Relaxed structures: Sr2CdAs2

In Sr2CdAs2, one As atom in 12 (6-fold site) was replaced by Sn or Te. All runs used one cell of 30 atoms, in which the atoms and the lattice relaxed.

Sr2CdAs2 (Cmc21), relaxed in PBE0:
{"group": "Cmc2_1", "cell": {"a": 4.46, "b": 16.95, "c": 7.675}, "sites": [["As", "4a", 0, 0.175, 0.7461], ["As", "4a", 0, 0.4376, 0.7943], ["Cd", "4a", 0, 0.4045, 0.1554], ["Sr", "4a", 0, 0.0351, 0.999], ["Sr", "4a", 0, 0.203, 0.3432]]}

Sn substituting for As (6-fold site) in Sr2CdAs2 (Cmc21), 1 in 12, spin-polarized, relaxed in r2SCAN:
30
Lattice="-4.5094 0.0304 7.6519 6.763 8.5273 0.0337 -6.7651 8.529 0.0337" pbc="T T T"
Sr -2.247 7.934 0.031
Sr -0.013 16.532 0.071
Cd 0.002 10.144 1.22
Cd -4.491 10.206 1.185
Cd 4.485 10.203 1.216
As -2.22 11.504 1.859
As 2.217 11.494 1.951
Sn 0.002 3.076 2.06
As -0.005 7.431 2.28
As -4.507 7.479 2.275
As 4.51 7.479 2.28
Sr -0.013 13.585 2.609
Sr -2.413 5.148 2.711
Sr 2.428 5.132 2.706
Sr 2.243 9.089 3.845
Sr -2.254 9.155 3.836
Sr -6.757 8.969 3.907
Cd -0.015 6.894 5.037
Cd -4.475 6.922 5.076
Cd -2.279 15.447 5.124
As -6.761 5.591 5.695
As -2.265 5.562 5.791
As -4.507 14.12 5.838
As -9.013 9.601 6.082
As -4.497 9.606 6.104
As -0.022 9.612 6.087
Sr -4.528 3.455 6.324
Sr -6.757 11.986 6.379
Sr -2.25 12.021 6.514
Sr -2.254 7.969 7.682

Sn substituting for As (6-fold site) in Sr2CdAs2 (Cmc21), 1 in 12, spin-polarized, relaxed in PBEsol:
30
Lattice="-4.4676 0.0122 7.5189 6.7001 8.4346 0.013 -6.7 8.4345 0.0147" pbc="T T T"
Sr 2.237 7.873 0.012
Sr -0.013 16.361 0.038
Cd 0.006 10.032 1.18
Cd -4.457 10.084 1.171
Cd 4.452 10.087 1.202
As -2.2 11.371 1.797
As 2.2 11.366 1.899
Sn 0.003 3.043 2.053
As -0.002 7.344 2.213
As -4.463 7.37 2.206
As 4.463 7.372 2.216
Sr -0.013 13.427 2.516
Sr -2.371 5.082 2.614
Sr 2.386 5.069 2.605
Sr -6.696 8.837 3.822
Sr -2.231 9.032 3.75
Sr 2.223 8.984 3.77
Cd -0.01 6.813 4.941
Cd -4.427 6.823 4.969
Cd -2.266 15.258 5.001
As -6.699 5.517 5.592
As -2.235 5.486 5.681
As -4.47 13.937 5.711
As -8.936 9.486 5.962
As -4.45 9.494 5.965
As -0.018 9.507 5.963
Sr -4.482 3.433 6.248
Sr -6.698 11.833 6.195
Sr -2.223 11.881 6.361
Sr -6.691 7.882 7.53

Sn substituting for As (6-fold site) in Sr2CdAs2 (Cmc21), 1 in 12, spin-polarized, relaxed in r2SCAN+D3(BJ)-ATM:
30
Lattice="-4.4946 0.0305 7.5745 6.7411 8.4941 0.0337 -6.7424 8.4952 0.0339" pbc="T T T"
Sr -2.238 7.911 0.033
Sr 2.249 7.915 0.033
Sr -0.012 16.474 0.073
Cd 0.003 10.109 1.213
Cd -4.477 10.17 1.18
Cd 4.473 10.167 1.213
As -2.212 11.463 1.852
As 2.211 11.454 1.945
Sn 0.003 3.072 2.059
As -4.493 7.446 2.244
As -0.005 7.396 2.25
As 4.495 7.446 2.251
Sr -0.012 13.536 2.565
Sr -2.405 5.13 2.668
Sr 2.421 5.114 2.664
Sr 2.234 9.047 3.811
Sr -2.246 9.112 3.8
Sr -6.735 8.927 3.867
Cd -4.46 6.889 5.029
Cd -0.015 6.861 4.994
Cd -2.271 15.381 5.078
As -2.258 5.534 5.747
As -6.739 5.564 5.65
As -4.492 14.058 5.796
As -8.984 9.568 6.015
As -4.481 9.573 6.034
As -0.022 9.579 6.021
Sr -4.514 3.441 6.251
Sr -6.734 11.936 6.297
Sr -2.24 11.971 6.433

Sn substituting for As (6-fold site) in Sr2CdAs2 (Cmc21), 1 in 12, spin-polarized, relaxed in PBE0:
30
Lattice="-4.5077 0.0341 7.652 6.7612 8.5336 0.0382 -6.7633 8.5353 0.0374" pbc="T T T"
Sr -0.013 16.547 0.079
Cd -4.481 10.204 1.193
Cd 0.002 10.154 1.237
Cd 4.476 10.201 1.226
As -2.22 11.516 1.87
Sn 0.003 3.086 2.035
As 2.218 11.505 1.964
As -4.504 7.493 2.281
As -0.006 7.45 2.286
As 4.509 7.489 2.288
Sr -0.013 13.603 2.614
Sr 2.428 5.14 2.714
Sr -2.41 5.16 2.711
Sr 2.241 9.091 3.847
Sr -2.253 9.167 3.841
Sr -6.755 8.985 3.902
Cd -0.017 6.899 5.044
Cd -4.475 6.931 5.081
Cd -2.274 15.461 5.136
As -6.757 5.597 5.7
As -2.266 5.568 5.793
As -4.506 14.137 5.848
As -9.007 9.608 6.085
As -4.497 9.613 6.11
As -0.024 9.617 6.097
Sr -4.527 3.448 6.292
Sr -6.753 11.996 6.397
Sr -2.25 12.029 6.522
Sr -6.75 7.97 7.684
Sr -2.256 7.972 7.686

Sn substituting for As (6-fold site) in Sr2CdAs2 (Cmc21), 1 in 12, spin-polarized, relaxed in HSE06:
30
Lattice="-4.5102 0.0338 7.6631 6.7647 8.5354 0.0378 -6.7669 8.5371 0.0372" pbc="T T T"
Sr -0.013 16.548 0.078
Cd -4.485 10.21 1.193
Cd 0.002 10.156 1.236
Cd 4.48 10.206 1.226
As -2.221 11.518 1.869
Sn 0.003 3.089 2.04
As 2.219 11.507 1.963
As -0.006 7.45 2.29
As -4.507 7.495 2.285
As 4.512 7.492 2.292
Sr -0.013 13.605 2.62
Sr 2.43 5.141 2.719
Sr -2.413 5.16 2.717
Sr -2.255 9.171 3.846
Sr -6.759 8.988 3.909
Sr 2.243 9.096 3.852
Cd -0.017 6.899 5.049
Cd -4.477 6.932 5.088
Cd -2.276 15.464 5.141
As -6.761 5.598 5.705
As -2.267 5.569 5.799
As -4.508 14.139 5.854
As -9.012 9.609 6.094
As -4.499 9.614 6.12
As -0.024 9.618 6.105
Sr -4.529 3.45 6.307
Sr -6.757 11.998 6.405
Sr -2.252 12.032 6.533
Sr -6.754 7.969 7.696
Sr -2.257 7.971 7.697

Te substituting for As (6-fold site) in Sr2CdAs2 (Cmc21), 1 in 12, relaxed in r2SCAN:
30
Lattice="-4.5123 0.0171 7.6574 6.7689 8.5641 0.019 -6.7691 8.5642 0.0184" pbc="T T T"
Cd -4.336 10.124 1.148
Cd 4.328 10.126 1.171
Cd 0.007 10.21 1.224
Te 0.003 3.036 1.894
As -2.238 11.574 1.938
As 2.236 11.572 1.998
As -4.517 7.519 2.243
As -0.001 7.476 2.266
As 4.518 7.512 2.261
Sr -0.012 13.676 2.633
Sr -2.374 5.203 2.666
Sr 2.388 5.182 2.702
Sr 2.237 9.111 3.849
Sr -6.764 9.058 3.904
Sr -2.243 9.179 3.858
Cd -4.489 6.934 5.036
Cd -0.01 6.91 5.037
Cd -2.269 15.496 5.101
As -6.767 5.604 5.704
As -2.254 5.569 5.736
As -4.517 14.171 5.8
As -9.019 9.667 6.076
As -4.506 9.667 6.094
As -0.014 9.669 6.097
Sr -4.525 3.484 6.251
Sr -6.752 12.055 6.503
Sr -2.263 12.069 6.521
Sr -2.301 7.942 7.645
Sr -6.711 7.954 7.652
Sr -4.523 16.588 7.683

Te substituting for As (6-fold site) in Sr2CdAs2 (Cmc21), 1 in 12, relaxed in PBEsol:
30
Lattice="-4.4685 0.0165 7.5423 6.7032 8.4467 0.0184 -6.7036 8.447 0.0176" pbc="T T T"
Cd -4.302 9.995 1.137
Cd 4.294 9.994 1.162
Cd 0.007 10.065 1.211
Te 0.002 3.003 1.859
As -2.213 11.425 1.919
As 2.212 11.422 1.981
As -4.475 7.406 2.202
As -0.001 7.36 2.225
As 4.476 7.398 2.221
Sr -2.348 5.128 2.62
Sr -0.011 13.49 2.585
Sr 2.363 5.105 2.661
Sr -6.697 8.936 3.838
Sr -2.223 9.042 3.798
Sr 2.215 8.975 3.79
Cd -4.447 6.84 4.966
Cd -0.01 6.818 4.971
Cd -2.246 15.286 5.025
As -6.703 5.514 5.625
As -2.232 5.48 5.66
As -4.473 13.966 5.726
As -8.93 9.544 5.972
As -4.462 9.543 5.994
As -0.015 9.541 5.995
Sr -4.482 3.436 6.143
Sr -6.687 11.891 6.403
Sr -2.24 11.905 6.42
Sr -2.276 7.84 7.532
Sr -6.65 7.853 7.536
Sr -4.478 16.373 7.567

Te substituting for As (6-fold site) in Sr2CdAs2 (Cmc21), 1 in 12, relaxed in r2SCAN+D3(BJ)-ATM:
30
Lattice="-4.4962 0.0159 7.5782 6.7448 8.5235 0.0177 -6.745 8.5236 0.017" pbc="T T T"
Cd -4.323 10.085 1.141
Cd 4.314 10.086 1.166
Cd 0.008 10.165 1.217
Te 0.002 3.027 1.88
As -2.229 11.525 1.931
As 2.228 11.524 1.996
As 0 7.433 2.237
As -4.502 7.479 2.213
As 4.502 7.471 2.232
Sr -2.363 5.18 2.62
Sr -0.012 13.617 2.586
Sr 2.379 5.158 2.66
Sr -2.236 9.126 3.82
Sr 2.229 9.056 3.813
Sr -6.739 9.011 3.863
Cd -4.474 6.895 4.988
Cd -0.01 6.871 4.992
Cd -2.26 15.417 5.05
As -2.246 5.534 5.687
As -6.744 5.57 5.657
As -4.501 14.097 5.753
As -8.986 9.626 6.003
As -4.49 9.626 6.024
As -0.015 9.626 6.027
Sr -4.509 3.462 6.159
Sr -6.729 11.994 6.421
Sr -2.254 12.008 6.438
Sr -6.689 7.924 7.575
Sr -2.291 7.91 7.569
Sr -4.507 16.518 7.605

Te substituting for As (6-fold site) in Sr2CdAs2 (Cmc21), 1 in 12, relaxed in HSE06:
30
Lattice="-4.5193 0.0169 7.6856 6.7806 8.5413 0.0196 -6.7804 8.5412 0.0178" pbc="T T T"
Cd -4.344 10.094 1.157
Cd 4.337 10.094 1.182
Cd 0.008 10.172 1.236
Te 0.002 3.022 1.874
As -2.239 11.538 1.93
As 2.24 11.534 1.991
As -4.526 7.503 2.261
As -0.001 7.457 2.284
As 4.527 7.495 2.28
Sr -0.011 13.639 2.646
Sr -2.377 5.187 2.676
Sr 2.392 5.164 2.716
Sr -6.776 9.046 3.92
Sr 2.242 9.089 3.869
Sr -2.246 9.163 3.877
Cd -4.497 6.922 5.056
Cd -0.011 6.894 5.059
Cd -2.27 15.459 5.123
As -6.776 5.599 5.712
As -2.259 5.562 5.742
As -4.524 14.142 5.807
As -9.032 9.637 6.103
As -4.513 9.634 6.121
As -0.015 9.636 6.125
Sr -4.532 3.475 6.264
Sr -6.763 12.026 6.527
Sr -2.265 12.039 6.542
Sr -6.721 7.926 7.684
Sr -2.305 7.912 7.679
Sr -4.529 16.538 7.719
